Relaxed structures: RhTe2

In RhTe2, one Te atom in 18 was replaced by P or Br. All runs used one cell of 27 atoms, in which the atoms and the lattice relaxed.

P substituting for Te in RhTe2 (P-3m1), 1 in 18, relaxed in PBE+D3(BJ) (VASP):
{"group": "R3m", "cell": {"a": 11.7, "c": 15.815}, "sites": [["P", "3a", 0, 0, 0.0623], ["Rh", "9b", 0.2148, 0.1074, 0.1075], ["Rh", "9b", 0.221, 0.4421, 0.4421], ["Rh", "9b", 0.222, 0.4441, 0.1102], ["Te", "3a", 0, 0, 0.3561], ["Te", "3a", 0, 0, 0.6899], ["Te", "9b", 0.1087, 0.5543, 0.8655], ["Te", "9b", 0.1104, 0.2207, 0.8637], ["Te", "9b", 0.111, 0.2219, 0.5308], ["Te", "18c", 0.0002, 0.331, 0.022]]}

Br substituting for Te in RhTe2 (P-3m1), 1 in 18, relaxed in PBE+D3(BJ) (VASP):
{"group": "R3m", "cell": {"a": 11.736, "c": 15.789}, "sites": [["Br", "3a", 0, 0, 0.6896], ["Rh", "9b", 0.2197, 0.1099, 0.7782], ["Rh", "9b", 0.2216, 0.4431, 0.7788], ["Rh", "9b", 0.2221, 0.1111, 0.4438], ["Te", "3a", 0, 0, 0.0263], ["Te", "3a", 0, 0, 0.3561], ["Te", "9b", 0.1048, 0.5524, 0.1949], ["Te", "9b", 0.1107, 0.5554, 0.8651], ["Te", "9b", 0.1108, 0.5554, 0.5339], ["Te", "18c", 0.0006, 0.3334, 0.6907]]}
